Relaxed structures: AuCl

The amount of I in AuCl was varied, by putting it in place of one Cl atom in cells of 32 and 8 atoms. In each cell the atoms and the lattice relaxed.

AuCl (I41/amd), relaxed in HSE06 (VASP):
{"group": "I4_1/amd", "origin": 2, "cell": {"a": 7.134, "c": 8.991}, "sites": [["Au", "8c", 0, 0, 0], ["Cl", "8e", 0, 0.25, 0.1616]]}

AuCl (I41/amd), relaxed in r2SCAN (VASP):
{"group": "I4_1/amd", "origin": 2, "cell": {"a": 6.91, "c": 8.625}, "sites": [["Au", "8c", 0, 0, 0], ["Cl", "8e", 0, 0.25, 0.1773]]}

I substituting for Cl in AuCl (I41/amd), 6.25% I, relaxed in HSE06 (VASP):
{"group": "Fmm2", "cell": {"a": 14.346, "b": 14.408, "c": 18.195}, "sites": [["Au", "8c", 0, 0.1216, 0.8097], ["Au", "8c", 0, 0.1345, 0.3099], ["Au", "8d", 0.1246, 0, 0.1884], ["Au", "8d", 0.1254, 0, 0.6888], ["Au", "16e", 0.1249, 0.2484, 0.9366], ["Au", "16e", 0.2457, 0.125, 0.064], ["Cl", "4a", 0, 0, 0.1089], ["Cl", "4a", 0, 0, 0.6098], ["Cl", "4a", 0, 0, 0.8917], ["Cl", "8b", 0.25, 0.25, 0.1424], ["Cl", "8b", 0.25, 0.25, 0.3576], ["Cl", "8c", 0, 0.2423, 0.7271], ["Cl", "8c", 0, 0.247, 0.016], ["Cl", "8d", 0.241, 0, 0.9855], ["Cl", "8d", 0.2494, 0, 0.2677], ["I", "4a", 0, 0, 0.4007]]}

I substituting for Cl in AuCl (I41/amd), 6.25% I, relaxed in PBEsol (VASP):
{"group": "Fmm2", "cell": {"a": 13.71, "b": 13.783, "c": 17.031}, "sites": [["Au", "8c", 0, 0.1226, 0.8124], ["Au", "8c", 0, 0.1275, 0.3079], ["Au", "8d", 0.1218, 0, 0.1885], ["Au", "8d", 0.1364, 0, 0.6922], ["Au", "16e", 0.1252, 0.2458, 0.9364], ["Au", "16e", 0.2488, 0.1249, 0.0639], ["Cl", "4a", 0, 0, 0.0963], ["Cl", "4a", 0, 0, 0.3942], ["Cl", "4a", 0, 0, 0.9029], ["Cl", "8b", 0.25, 0.25, 0.1522], ["Cl", "8b", 0.25, 0.25, 0.3475], ["Cl", "8c", 0, 0.2408, 0.025], ["Cl", "8c", 0, 0.2453, 0.7218], ["Cl", "8d", 0.2394, 0, 0.284], ["Cl", "8d", 0.2484, 0, 0.9752], ["I", "4a", 0, 0, 0.592]]}

I substituting for Cl in AuCl (I41/amd), 6.25% I, relaxed in r2SCAN (VASP):
{"group": "Fmm2", "cell": {"a": 13.901, "b": 13.933, "c": 17.421}, "sites": [["Au", "8c", 0, 0.1233, 0.8125], ["Au", "8c", 0, 0.1271, 0.3089], ["Au", "8d", 0.1217, 0, 0.1886], ["Au", "8d", 0.1356, 0, 0.6928], ["Au", "16e", 0.1251, 0.2457, 0.9359], ["Au", "16e", 0.2476, 0.1251, 0.0636], ["Cl", "4a", 0, 0, 0.0983], ["Cl", "4a", 0, 0, 0.3938], ["Cl", "4a", 0, 0, 0.9008], ["Cl", "8b", 0.25, 0.25, 0.1504], ["Cl", "8b", 0.25, 0.25, 0.349], ["Cl", "8c", 0, 0.2404, 0.0226], ["Cl", "8c", 0, 0.2463, 0.7237], ["Cl", "8d", 0.2394, 0, 0.282], ["Cl", "8d", 0.247, 0, 0.9767], ["I", "4a", 0, 0, 0.5947]]}

I substituting for Cl in AuCl (I41/amd), 25% I, relaxed in HSE06 (VASP):
8
Lattice="-3.6318 3.6995 4.6874 3.6318 -3.6995 4.6874 3.6318 3.6995 -4.6874" pbc="T T T"
Au 1.814 3.699 -1.172
Cl 0 3.699 0.245
Au 3.632 1.763 1.136
Cl 0 0 2.107
Au 1.818 0 3.515
Cl 0 3.699 4.31
Au 0 1.937 5.823
I 0 0 7.472

I substituting for Cl in AuCl (I41/amd), 25% I, relaxed in PBEsol (VASP):
8
Lattice="-3.5464 3.4363 4.3731 3.5464 -3.4363 4.3731 3.5464 3.4363 -4.3731" pbc="T T T"
Au 1.771 3.436 -1.056
Cl 0 3.436 0.397
Au 3.546 1.601 1.035
Cl 0 0 1.874
Au 1.776 0 3.317
Cl 0 3.436 3.741
Au 0 1.835 5.408
I 0 0 7.151

I substituting for Cl in AuCl (I41/amd), 25% I, relaxed in r2SCAN (VASP):
8
Lattice="-3.5807 3.5247 4.4694 3.5807 -3.5247 4.4694 3.5807 3.5247 -4.4694" pbc="T T T"
Au 1.791 3.525 -1.075
Cl 0 3.525 0.382
Au 3.581 1.664 1.048
Cl 0 0 1.939
Au 1.789 0 3.394
Cl 0 3.525 3.889
Au 0 1.861 5.518
I 0 0 7.251
